Relaxed structures from a DFT study of Ba on Y's site in Y2O3 (Ia-3)

They can include metastable forms and reference structures, such as a clean host or a free molecule. Learned potentials proposed many of the starting structures, and made any amorphous part.

A periodic cell (BaO48Y31, charge -1), relaxed in r2SCAN:
80
Lattice="0 0 -10.6087 0 10.6087 0 10.6087 0 0" pbc="T T T"
Ba 0.004 0.004 -10.606
Y 7.945 7.602 -10.572
Y 2.691 8.242 -10.582
O 3.769 1.365 -9.568
O 6.761 3.933 -9.566
O 1.497 6.623 -9.565
O 8.944 9.124 -9.355
O 1.041 3.769 -9.247
O 6.335 6.771 -9.217
O 4.322 9.108 -9.226
O 6.622 1.045 -9.113
O 9.35 1.663 -9.124
O 3.925 4.26 -9.126
O 9.222 6.286 -9.111
O 1.484 9.351 -8.948
Y 5.277 2.64 -8.305
Y 10.578 7.917 -8.245
Y 2.303 5.278 -7.97
Y 7.601 5.281 -7.955
Y 8.242 0.03 -7.919
Y 3.005 10.569 -7.947
Y 10.567 2.665 -7.604
Y 5.326 7.952 -7.604
O 1.363 1.043 -6.841
O 9.214 4.274 -6.774
O 3.932 6.334 -6.813
O 6.674 9.562 -6.767
O 4.258 1.484 -6.686
O 6.333 3.799 -6.678
O 1.044 6.763 -6.678
O 9.561 9.11 -6.627
O 1.484 3.925 -6.351
O 9.108 1.384 -6.287
O 6.809 6.675 -6.338
O 3.836 9.215 -6.339
Y 5.304 0 -5.308
Y 2.64 2.305 -5.332
Y 7.951 3.007 -5.285
Y -0.001 5.304 -5.306
Y 5.303 5.304 -5.306
Y 2.655 7.601 -5.33
Y 7.966 8.303 -5.281
Y 0 10.607 -5.307
O 6.771 1.394 -4.274
O 3.798 3.933 -4.276
O 9.122 6.682 -4.264
O 1.5 9.223 -4.326
O 1.044 1.497 -3.988
O 9.561 3.844 -3.936
O 4.272 6.809 -3.935
O 6.347 9.123 -3.929
O 3.933 1.044 -3.848
O 6.674 4.272 -3.801
O 1.392 6.336 -3.84
O 9.242 9.566 -3.774
Y 5.279 2.655 -3.01
Y 0.036 7.945 -3.009
Y 7.603 0.037 -2.666
Y 3.005 5.326 -2.659
Y 2.365 10.579 -2.694
Y 8.303 5.33 -2.645
Y 0.029 2.692 -2.369
Y 5.33 7.967 -2.308
O 9.122 1.257 -1.665
O 1.383 4.324 -1.502
O 6.681 6.347 -1.488
O 1.255 8.945 -1.488
O 3.982 9.561 -1.5
O 6.285 1.501 -1.387
O 4.273 3.839 -1.396
O 9.565 6.837 -1.368
O 1.663 1.486 -1.261
O 9.108 3.984 -1.05
O 3.844 6.675 -1.048
O 6.836 9.243 -1.045
Y 5.302 0 -0.003
Y 7.916 2.366 -0.03
Y 2.664 3.007 -0.043
Y 5.304 5.305 -0.002
Y 10.606 5.303 -0.002

A periodic cell (BaO48Y31, charge +1), relaxed in r2SCAN:
80
Lattice="0 0 -10.6087 0 10.6087 0 10.6087 0 0" pbc="T T T"
Y 10.6 5.245 -10.59
Y 5.363 5.305 -10.607
Y 7.98 7.663 -10.572
Y 7.849 2.374 -10.529
Y 2.868 8.133 -10.365
Ba 0.391 0.367 -10.172
O 3.733 1.357 -9.553
O 1.497 6.562 -9.582
O 6.782 3.92 -9.537
O 9.074 9.218 -9.449
O 1.04 3.719 -9.23
O 6.362 6.79 -9.215
O 4.412 9.099 -9.196
O 6.569 1.022 -9.123
O 9.278 1.742 -9.058
O 3.959 4.288 -9.091
O 9.212 6.288 -9.133
O 1.607 9.235 -8.902
Y 5.267 2.647 -8.265
Y 10.576 7.89 -8.272
Y 8.242 0.009 -7.94
Y 2.302 5.263 -7.926
Y 7.612 5.286 -7.931
Y 3.07 10.561 -7.876
Y 5.343 7.914 -7.555
Y 10.561 2.704 -7.53
O 1.364 1.016 -6.897
O 3.917 6.326 -6.785
O 6.677 9.55 -6.774
O 4.283 1.47 -6.663
O 6.34 3.779 -6.662
O 9.215 4.302 -6.732
O 1.038 6.763 -6.662
O 9.565 9.099 -6.694
O 9.112 1.37 -6.286
O 1.489 3.928 -6.313
O 6.794 6.636 -6.334
O 3.846 9.201 -6.289
Y 2.676 2.32 -5.346
Y 7.96 2.991 -5.275
Y 0.011 5.318 -5.269
Y 5.302 5.281 -5.29
Y 2.638 7.595 -5.287
Y 7.941 8.279 -5.347
Y 5.328 10.595 -5.289
Y 10.59 10.592 -5.339
O 3.813 3.908 -4.252
O 6.808 1.356 -4.242
O 9.109 6.69 -4.226
O 1.466 9.196 -4.225
O 1.071 1.524 -4.052
O 9.125 9.524 -3.966
O 9.587 3.823 -3.919
O 4.263 6.784 -3.914
O 6.32 9.092 -3.906
O 3.953 1.031 -3.819
O 6.697 4.257 -3.787
O 1.365 6.373 -3.772
Y 10.482 7.997 -3.055
Y 5.324 2.647 -2.997
Y 2.316 0.077 -2.75
Y 3.014 5.314 -2.657
Y 7.599 10.524 -2.706
Y 8.319 5.278 -2.629
Y 0.153 2.706 -2.401
Y 5.284 7.93 -2.291
O 9.675 0.631 -1.853
O 0.021 10.076 -1.893
O 1.398 4.334 -1.494
O 6.717 6.357 -1.492
O 6.444 1.458 -1.404
O 4.345 3.83 -1.381
O 9.618 6.821 -1.358
O 3.671 9.463 -1.4
O 1.8 1.598 -1.306
O 9.152 3.767 -1.091
O 6.723 9.228 -1.054
O 3.864 6.634 -1.011
Y 5.259 0.029 -0.02
Y 2.732 3.079 -0.017

A periodic cell (BaO48Y31, charge +1, atomic moments summing to 1.7 μB), relaxed in r2SCAN:
80
Lattice="0 0 -10.6087 0 10.6087 0 10.6087 0 0" pbc="T T T"
Y 5.292 5.305 -10.607
Y 10.599 5.305 -10.607
Y 7.914 7.586 -10.594
Y 2.716 8.231 -10.582
O 3.763 1.366 -9.571
O 6.759 3.942 -9.561
O 1.489 6.645 -9.558
O 8.957 9.138 -9.361
O 1.027 3.776 -9.244
O 6.324 6.783 -9.219
O 4.29 9.115 -9.221
O 6.63 1.053 -9.107
O 9.356 1.635 -9.137
O 3.914 4.266 -9.116
O 9.211 6.31 -9.112
O 1.459 9.366 -8.973
Y 5.269 2.658 -8.294
Y 10.569 7.885 -8.226
Y 2.303 5.282 -7.952
Y 8.217 0.032 -7.882
Y 7.585 5.293 -7.941
Y 3.013 10.595 -7.924
Y 10.583 2.685 -7.587
Y 5.305 7.944 -7.594
O 1.354 1.038 -6.835
O 9.209 4.277 -6.781
O 3.918 6.335 -6.803
O 6.659 9.561 -6.768
O 4.253 1.492 -6.685
O 6.324 3.807 -6.679
O 1.038 6.771 -6.67
O 9.546 9.11 -6.639
O 9.104 1.389 -6.307
O 1.48 3.926 -6.346
O 6.794 6.682 -6.334
O 3.816 9.221 -6.333
Y 5.293 0.003 -5.305
Y 10.6 0.002 -5.303
Y 2.647 2.316 -5.33
Y 7.933 3.016 -5.292
Y 5.295 5.307 -5.302
Y 10.599 5.305 -5.305
Y 2.656 7.596 -5.317
Y 7.941 8.295 -5.276
O 6.771 1.392 -4.275
O 3.795 3.93 -4.274
O 9.111 6.686 -4.263
O 1.486 9.222 -4.3
O 1.043 1.502 -3.966
O 9.552 3.842 -3.938
O 4.263 6.808 -3.927
O 6.335 9.123 -3.925
O 3.929 1.051 -3.838
O 6.671 4.276 -3.804
O 1.38 6.334 -3.827
O 9.235 9.576 -3.772
Y 5.283 2.669 -3.013
Y 0.006 7.926 -3.023
Y 7.575 0.017 -2.684
Y 3.006 5.318 -2.665
Y 8.284 5.333 -2.657
Y 2.373 10.581 -2.724
Y 0.022 2.728 -2.38
Y 5.323 7.953 -2.315
O 9.13 1.249 -1.637
O 1.378 4.303 -1.495
O 6.674 6.345 -1.488
O 1.238 8.971 -1.472
O 3.962 9.559 -1.501
O 6.302 1.499 -1.387
O 4.265 3.828 -1.389
O 9.564 6.836 -1.363
O 1.629 1.472 -1.243
O 9.099 3.969 -1.052
O 3.831 6.672 -1.047
O 6.828 9.248 -1.034
Y 5.295 0.003 0.001
Y 7.875 2.382 -0.023
Y 2.675 3.025 -0.014
Ba 10.595 10.605 -0.004

A periodic cell (BaO48Y31, atomic moments summing to 0.9 μB), relaxed in r2SCAN:
80
Lattice="0 0 -10.6087 0 10.6087 0 10.6087 0 0" pbc="T T T"
Ba 0.006 0.004 -10.599
Y 5.305 0 -10.604
Y 0 5.304 -10.603
Y 5.308 5.305 -10.603
Y 7.94 7.598 -10.574
Y 2.706 8.237 -10.582
O 3.775 1.366 -9.562
O 6.769 3.935 -9.556
O 1.502 6.633 -9.553
O 8.963 9.131 -9.352
O 1.042 3.776 -9.236
O 6.34 6.776 -9.212
O 4.311 9.11 -9.219
O 6.631 1.049 -9.102
O 9.357 1.651 -9.12
O 3.927 4.26 -9.117
O 9.227 6.296 -9.104
O 1.481 9.356 -8.953
Y 5.281 2.649 -8.291
Y 10.579 7.902 -8.231
Y 2.313 5.278 -7.953
Y 8.239 0.027 -7.898
Y 7.603 5.285 -7.942
Y 3.016 10.58 -7.929
Y 10.58 2.672 -7.59
Y 5.325 7.949 -7.595
O 1.368 1.041 -6.829
O 9.219 4.272 -6.768
O 3.934 6.336 -6.8
O 6.676 9.561 -6.76
O 4.263 1.486 -6.678
O 6.339 3.802 -6.671
O 1.047 6.765 -6.669
O 9.562 9.107 -6.623
O 9.112 1.384 -6.289
O 1.489 3.926 -6.341
O 6.809 6.677 -6.331
O 3.836 9.217 -6.331
Y 0.003 -0.001 -5.298
Y 5.308 0 -5.298
Y 2.652 2.311 -5.324
Y 7.951 3.008 -5.279
Y 0.002 5.305 -5.297
Y 5.306 5.304 -5.299
Y 2.661 7.601 -5.319
Y 7.961 8.296 -5.273
O 6.779 1.391 -4.264
O 3.805 3.932 -4.266
O 9.122 6.682 -4.254
O 1.5 9.224 -4.307
O 1.051 1.503 -3.972
O 9.564 3.841 -3.928
O 4.273 6.806 -3.926
O 6.353 9.122 -3.919
O 3.939 1.048 -3.838
O 6.679 4.272 -3.797
O 1.393 6.337 -3.827
O 9.246 9.569 -3.766
Y 5.289 2.66 -3.002
Y 0.03 7.939 -3.004
Y 7.599 0.028 -2.664
Y 3.01 5.322 -2.656
Y 2.374 10.581 -2.701
Y 8.299 5.329 -2.642
Y 0.03 2.706 -2.363
Y 5.332 7.96 -2.307
O 9.135 1.249 -1.636
O 1.386 4.312 -1.491
O 6.686 6.349 -1.481
O 1.252 8.963 -1.475
O 3.98 9.559 -1.497
O 6.301 1.499 -1.378
O 4.274 3.834 -1.385
O 9.569 6.832 -1.359
O 1.653 1.48 -1.247
O 9.111 3.975 -1.044
O 3.844 6.673 -1.042
O 6.837 9.243 -1.034
Y 7.905 2.369 -0.016
Y 2.674 3.013 -0.023

A periodic cell (BaO48Y31, charge -1), relaxed in r2SCAN:
80
Lattice="0 0 -10.6087 0 10.6087 0 10.6087 0 0" pbc="T T T"
Y 7.956 2.294 -10.605
Y 5.309 5.307 -10.604
O 3.973 1.487 -9.736
O 6.81 3.918 -9.569
O 1.499 6.624 -9.583
O 9.046 9.212 -9.564
O 4.345 8.943 -9.356
O 1.226 9.391 -9.282
O 9.581 1.48 -9.237
O 1.053 3.79 -9.225
O 6.381 6.763 -9.226
O 6.704 1.031 -9.113
O 3.936 4.282 -9.115
O 9.232 6.312 -9.136
Y 5.322 2.654 -8.309
Y 10.57 7.916 -8.313
Ba 2.892 0.001 -7.955
Y 8.305 0 -7.956
Y 2.316 5.303 -7.955
Y 7.608 5.304 -7.956
Y 10.569 2.694 -7.599
Y 5.322 7.955 -7.603
O 9.231 4.297 -6.775
O 3.936 6.327 -6.797
O 6.703 9.579 -6.799
O 6.381 3.847 -6.686
O 1.054 6.818 -6.687
O 9.581 9.129 -6.675
O 1.226 1.22 -6.628
O 4.347 1.666 -6.555
O 9.045 1.397 -6.347
O 1.499 3.983 -6.328
O 6.81 6.691 -6.343
O 3.973 9.122 -6.176
Y 5.322 0.031 -5.297
Y 10.563 0.053 -5.262
Y 2.644 2.355 -5.263
Y 7.948 3.017 -5.294
Y 0.009 5.324 -5.301
Y 5.308 5.301 -5.308
Y 2.678 7.606 -5.288
Y 7.956 8.316 -5.308
O 9.108 6.687 -4.264
O 1.479 9.248 -4.3
O 6.819 1.4 -4.232
O 3.822 3.948 -4.237
O 1.041 1.497 -3.857
O 9.577 3.819 -3.918
O 4.275 6.778 -3.917
O 6.365 9.124 -3.923
O 3.93 1.06 -3.777
O 6.686 4.271 -3.804
O 1.379 6.353 -3.8
O 9.218 9.563 -3.796
Y 5.313 2.653 -2.982
Y 0 7.961 -3.019
Y 2.307 -0.001 -2.652
Y 7.606 0.001 -2.652
Y 3.003 5.304 -2.651
Y 8.31 5.304 -2.652
Y 10.608 2.647 -2.285
Y 5.313 7.956 -2.321
O 9.218 1.045 -1.506
O 1.379 4.255 -1.504
O 6.686 6.338 -1.5
O 3.929 9.548 -1.525
O 6.365 1.484 -1.379
O 4.274 3.83 -1.386
O 9.577 6.79 -1.385
O 1.04 9.112 -1.447
O 3.822 6.66 -1.066
O 6.82 9.209 -1.072
O 1.48 1.36 -1.004
O 9.108 3.922 -1.039
Y 2.678 3.002 -0.014
Y 0.009 5.285 -0.002
Y 7.948 7.591 -0.009
Y 2.643 8.253 -0.041
Y 5.322 10.577 -0.006
Y 10.565 10.556 -0.04

A periodic cell (BaO48Y31, charge +1), relaxed in r2SCAN:
80
Lattice="0 0 -10.6087 0 10.6087 0 10.6087 0 0" pbc="T T T"
Y 5.335 5.307 -10.602
O 3.992 1.497 -9.771
O 6.806 3.934 -9.573
O 9.102 9.202 -9.594
O 1.486 6.83 -9.511
O 4.329 8.929 -9.367
O 9.495 1.57 -9.292
O 1.046 3.849 -9.249
O 6.384 6.774 -9.22
O 6.704 1.022 -9.105
O 3.925 4.299 -9.126
O 9.245 6.316 -9.11
O 0.73 10.125 -8.518
Y 5.338 2.677 -8.325
Y 10.502 7.89 -8.214
Ba 3.105 0.001 -7.955
Y 8.343 -0.001 -7.955
Y 2.313 5.306 -7.956
Y 7.606 5.306 -7.955
Y 10.503 2.718 -7.697
Y 5.338 7.933 -7.588
O 0.729 0.481 -7.395
O 9.244 4.292 -6.803
O 3.926 6.31 -6.784
O 6.702 9.586 -6.807
O 6.385 3.835 -6.693
O 1.047 6.763 -6.662
O 9.495 9.039 -6.619
O 4.331 1.682 -6.545
O 1.487 3.78 -6.402
O 9.103 1.408 -6.318
O 6.804 6.675 -6.339
O 3.991 9.111 -6.142
Y 5.362 0.018 -5.275
Y 7.961 3.012 -5.296
Y 0.023 5.28 -5.285
Y 5.335 5.3 -5.309
Y 2.69 7.591 -5.269
Y 7.931 8.263 -5.277
Y 2.768 2.408 -5.193
Y 10.506 10.552 -5.244
O 9.155 6.669 -4.255
O 1.477 9.231 -4.252
O 6.84 1.396 -4.232
O 3.838 3.949 -4.229
O 1.062 1.485 -4.031
O 9.585 3.811 -3.928
O 4.293 6.77 -3.918
O 6.378 9.134 -3.916
O 3.95 1.075 -3.751
O 6.701 4.271 -3.801
O 1.396 6.332 -3.788
O 9.242 9.537 -3.776
Y 5.357 2.658 -2.957
Y 0.024 7.935 -2.972
Y 2.326 -0.001 -2.651
Y 7.623 0.001 -2.653
Y 3.03 5.306 -2.65
Y 8.322 5.304 -2.651
Y 0.022 2.673 -2.331
Y 5.356 7.95 -2.347
O 3.951 9.534 -1.552
O 9.241 1.07 -1.527
O 1.396 4.275 -1.515
O 6.701 6.338 -1.502
O 6.378 1.474 -1.389
O 4.293 3.839 -1.386
O 9.584 6.799 -1.375
O 1.061 9.123 -1.271
O 1.477 1.378 -1.051
O 3.84 6.659 -1.071
O 6.84 9.212 -1.075
O 9.155 3.94 -1.046
Y 10.506 0.057 -0.059
Y 2.767 8.201 -0.111
Y 7.93 2.344 -0.027
Y 2.691 3.017 -0.032
Y 0.024 5.331 -0.02
Y 7.96 7.598 -0.006
Y 5.364 10.589 -0.029

A periodic cell (BaO48Y31, charge +3), relaxed in r2SCAN:
80
Lattice="0 0 -10.6087 0 10.6087 0 10.6087 0 0" pbc="T T T"
O 4.007 1.556 -9.81
O 6.818 3.951 -9.603
O 1.492 6.643 -9.569
O 9.033 9.214 -9.559
O 9.598 1.459 -9.265
O 1.053 3.811 -9.28
O 6.327 6.834 -9.256
O 1.179 9.416 -9.313
O 9.209 6.31 -9.166
O 4.204 9.142 -9.233
O 6.736 1.062 -9.107
O 3.937 4.316 -9.137
Y 5.348 2.703 -8.358
Y 10.54 7.876 -8.309
Ba 2.676 0.321 -8.197
Y 2.317 5.285 -7.99
Y 7.572 5.34 -7.999
Y 8.319 10.606 -7.968
Y 10.437 2.847 -7.735
Y 5.323 7.965 -7.726
O 9.186 4.323 -6.837
O 3.89 6.489 -6.817
O 6.595 9.598 -6.818
O 6.361 3.848 -6.711
O 1.013 6.718 -6.684
O 4.279 1.681 -6.62
O 9.576 9.121 -6.65
O 9.321 1.397 -6.376
O 1.441 3.719 -6.432
O 6.765 6.719 -6.405
O 3.472 9.492 -6.031
O 2.372 10.362 -5.665
Y 5.379 0.142 -5.287
Y 7.961 3.021 -5.321
Y 5.312 5.349 -5.34
Y 10.578 5.266 -5.299
Y 2.574 7.498 -5.271
Y 7.898 8.283 -5.328
Y 2.745 2.391 -5.17
Y 10.498 10.548 -5.153
O 6.86 1.409 -4.295
O 3.822 3.989 -4.265
O 9.082 6.653 -4.292
O 1.482 9.184 -4.075
O 1.058 1.479 -3.973
O 9.554 3.792 -3.954
O 4.233 6.817 -3.96
O 6.314 9.163 -3.975
O 6.695 4.291 -3.884
O 1.341 6.326 -3.828
O 9.205 9.526 -3.794
O 4.015 1.137 -3.724
Y 5.371 2.722 -2.953
Y 10.522 7.861 -2.974
Y 7.582 0.009 -2.655
Y 8.271 5.277 -2.667
Y 2.389 0.069 -2.6
Y 3.01 5.34 -2.648
Y 10.604 2.659 -2.336
Y 5.301 7.975 -2.345
O 9.215 1.055 -1.565
O 1.376 4.273 -1.555
O 6.673 6.355 -1.535
O 1.053 9.083 -1.465
O 3.938 9.565 -1.484
O 6.382 1.502 -1.396
O 4.279 3.88 -1.421
O 9.545 6.785 -1.384
O 9.126 3.921 -1.07
O 3.82 6.699 -1.068
O 6.812 9.225 -1.09
O 1.475 1.366 -1.016
Y 2.677 3.061 -0.087
Y 10.494 10.574 -0.113
Y 7.956 2.318 -0.033
Y 0.013 5.295 -0.043
Y 5.307 5.327 -0.04
Y 7.927 7.608 -0.035
Y 2.658 8.262 -0.025
Y 5.357 10.603 -0.004

A periodic cell (BaO48Y31, charge +3, atomic moments summing to 1.8 μB), relaxed in r2SCAN:
80
Lattice="0 0 -10.6087 0 10.6087 0 10.6087 0 0" pbc="T T T"
O 3.982 1.49 -9.764
O 6.804 3.938 -9.569
O 9.149 9.21 -9.572
O 1.475 6.841 -9.497
O 9.489 1.558 -9.297
O 1.054 3.864 -9.258
O 4.297 8.955 -9.339
O 6.371 6.793 -9.228
O 6.687 1.027 -9.111
O 3.933 4.292 -9.122
O 9.228 6.308 -9.11
O 0.706 10.141 -8.495
Y 5.353 2.693 -8.321
Y 10.482 7.838 -8.187
Y 8.323 0 -7.953
Y 2.31 5.307 -7.954
Y 7.601 5.304 -7.954
Ba 3.136 10.604 -7.955
Y 10.478 2.772 -7.722
Y 5.357 7.92 -7.587
O 0.706 0.468 -7.423
O 9.227 4.302 -6.799
O 3.934 6.315 -6.785
O 6.691 9.584 -6.802
O 6.367 3.814 -6.681
O 1.052 6.746 -6.653
O 4.291 1.653 -6.574
O 9.496 9.052 -6.615
O 1.475 3.767 -6.417
O 9.159 1.402 -6.34
O 6.807 6.67 -6.343
O 3.98 9.109 -6.154
Y 5.375 0.021 -5.256
Y 7.967 3.007 -5.29
Y 0.022 5.273 -5.27
Y 5.345 5.304 -5.291
Y 2.669 7.574 -5.256
Y 7.938 8.251 -5.268
Y 2.75 2.424 -5.174
Y 10.496 10.533 -5.198
O 9.162 6.665 -4.253
O 1.489 9.232 -4.255
O 6.852 1.391 -4.246
O 3.845 3.951 -4.228
O 1.065 1.479 -4.022
O 9.583 3.801 -3.929
O 4.295 6.774 -3.921
O 6.377 9.134 -3.916
O 3.96 1.075 -3.763
O 6.713 4.264 -3.807
O 1.397 6.327 -3.783
O 9.241 9.524 -3.758
Y 5.359 2.663 -2.958
Y 0.026 7.923 -2.963
Y 7.625 0.001 -2.657
Y 3.03 5.305 -2.651
Y 8.325 5.308 -2.652
Y 2.345 -0.001 -2.648
Y 0.027 2.686 -2.338
Y 5.36 7.944 -2.348
O 9.241 1.084 -1.549
O 1.397 4.28 -1.515
O 6.711 6.346 -1.497
O 3.963 9.531 -1.54
O 6.377 1.473 -1.389
O 4.295 3.837 -1.383
O 9.583 6.806 -1.372
O 1.066 9.13 -1.277
O 9.159 3.943 -1.051
O 3.844 6.659 -1.072
O 6.856 9.215 -1.065
O 1.489 1.379 -1.041
Y 10.491 0.07 -0.108
Y 2.749 8.187 -0.128
Y 5.381 10.583 -0.053
Y 7.935 2.36 -0.038
Y 2.674 3.04 -0.046
Y 0.019 5.34 -0.03
Y 5.341 5.306 -0.01
Y 7.97 7.596 -0.012

A periodic cell (BaO48Y31, atomic moments summing to 0.9 μB), relaxed in r2SCAN:
80
Lattice="0 0 -10.6087 0 10.6087 0 10.6087 0 0" pbc="T T T"
O 3.971 1.492 -9.749
O 6.809 3.93 -9.58
O 1.489 6.647 -9.587
O 9.074 9.221 -9.573
O 4.315 8.975 -9.331
O 1.251 9.43 -9.275
O 9.582 1.488 -9.245
O 1.051 3.8 -9.231
O 6.366 6.788 -9.233
O 6.707 1.036 -9.127
O 3.934 4.291 -9.131
O 9.224 6.324 -9.13
Y 5.326 2.67 -8.352
Y 10.57 7.915 -8.307
Ba 2.909 0.006 -7.962
Y 8.306 0.003 -7.963
Y 2.316 5.306 -7.962
Y 7.606 5.304 -7.963
Y 10.569 2.7 -7.614
Y 5.325 7.942 -7.583
O 9.222 4.291 -6.79
O 3.933 6.324 -6.796
O 6.706 9.574 -6.801
O 6.36 3.824 -6.694
O 1.05 6.813 -6.693
O 9.582 9.126 -6.68
O 1.244 1.189 -6.645
O 4.314 1.642 -6.598
O 9.068 1.392 -6.352
O 1.489 3.97 -6.338
O 6.81 6.681 -6.347
O 3.969 9.122 -6.179
Y 5.333 0.002 -5.287
Y 10.56 0.027 -5.263
Y 7.95 3.01 -5.3
Y 0.003 5.322 -5.308
Y 5.304 5.3 -5.307
Y 2.673 7.601 -5.292
Y 7.961 8.306 -5.31
Y 2.629 2.365 -5.249
O 9.11 6.686 -4.266
O 1.482 9.245 -4.282
O 6.816 1.392 -4.245
O 3.82 3.943 -4.248
O 1.041 1.503 -3.881
O 9.573 3.817 -3.931
O 4.274 6.778 -3.921
O 6.37 9.121 -3.929
O 3.93 1.062 -3.797
O 6.687 4.266 -3.813
O 1.377 6.351 -3.807
O 9.222 9.559 -3.801
Y 5.315 2.659 -2.989
Y 10.605 7.95 -3.018
Y 2.313 0.004 -2.657
Y 7.612 0.002 -2.658
Y 3.002 5.306 -2.659
Y 8.304 5.307 -2.658
Y 10.606 2.665 -2.298
Y 5.319 7.954 -2.329
O 9.222 1.056 -1.516
O 1.377 4.265 -1.508
O 6.688 6.346 -1.504
O 3.932 9.55 -1.525
O 6.37 1.492 -1.39
O 4.274 3.836 -1.396
O 9.575 6.795 -1.384
O 1.042 9.11 -1.429
O 3.822 6.671 -1.072
O 6.819 9.22 -1.073
O 1.481 1.369 -1.029
O 9.11 3.928 -1.049
Y 2.639 8.249 -0.066
Y 10.559 10.593 -0.054
Y 7.961 2.307 -0.006
Y 2.673 3.013 -0.026
Y 0.004 5.29 -0.007
Y 5.306 5.316 -0.009
Y 7.951 7.604 -0.016
Y 5.333 10.607 -0.029

A periodic cell (BaO48Y31, charge +2, atomic moments summing to 0.9 μB), relaxed in r2SCAN:
80
Lattice="0 0 -10.6087 0 10.6087 0 10.6087 0 0" pbc="T T T"
Y 5.334 5.308 -10.607
O 3.986 1.494 -9.768
O 6.805 3.936 -9.576
O 9.154 9.207 -9.573
O 1.476 6.842 -9.5
O 9.505 1.561 -9.303
O 1.052 3.864 -9.258
O 4.291 8.956 -9.334
O 6.367 6.796 -9.222
O 6.705 1.023 -9.113
O 3.93 4.299 -9.132
O 9.227 6.306 -9.109
O 0.712 10.131 -8.492
Y 5.342 2.682 -8.345
Y 10.485 7.837 -8.188
Y 8.328 0.001 -7.955
Y 2.326 5.306 -7.955
Y 7.59 5.304 -7.957
Ba 3.131 10.608 -7.957
Y 10.481 2.772 -7.725
Y 5.338 7.926 -7.567
O 0.709 0.472 -7.423
O 9.228 4.305 -6.803
O 3.932 6.308 -6.777
O 6.705 9.584 -6.802
O 6.367 3.814 -6.689
O 1.05 6.746 -6.653
O 4.29 1.657 -6.577
O 9.503 9.046 -6.61
O 1.476 3.766 -6.414
O 9.159 1.405 -6.34
O 6.806 6.673 -6.338
O 3.986 9.116 -6.143
Y 5.368 0.002 -5.263
Y 7.961 3.01 -5.297
Y 0.025 5.275 -5.271
Y 5.336 5.301 -5.302
Y 2.692 7.583 -5.264
Y 7.935 8.257 -5.267
Y 2.753 2.417 -5.176
Y 10.499 10.531 -5.197
O 9.16 6.666 -4.253
O 6.852 1.388 -4.249
O 3.84 3.949 -4.232
O 1.481 9.23 -4.248
O 1.066 1.481 -4.028
O 9.581 3.804 -3.932
O 4.299 6.77 -3.91
O 6.376 9.132 -3.91
O 3.959 1.075 -3.762
O 6.71 4.264 -3.81
O 1.399 6.329 -3.785
O 9.239 9.529 -3.757
Y 5.36 2.662 -2.964
Y 0.027 7.924 -2.967
Y 2.338 0.001 -2.65
Y 7.618 0 -2.652
Y 3.032 5.304 -2.65
Y 8.322 5.305 -2.652
Y 0.028 2.685 -2.336
Y 5.362 7.946 -2.338
O 9.238 1.08 -1.547
O 1.398 4.281 -1.516
O 6.71 6.343 -1.492
O 3.959 9.531 -1.543
O 6.377 1.477 -1.394
O 4.301 3.84 -1.392
O 9.581 6.805 -1.371
O 1.067 9.126 -1.276
O 1.48 1.379 -1.054
O 9.159 3.941 -1.051
O 3.839 6.661 -1.067
O 6.851 9.221 -1.056
Y 10.499 0.075 -0.107
Y 2.752 8.195 -0.122
Y 7.935 2.351 -0.034
Y 2.692 3.026 -0.04
Y 0.022 5.332 -0.03
Y 7.961 7.599 -0.007
Y 5.366 10.607 -0.042
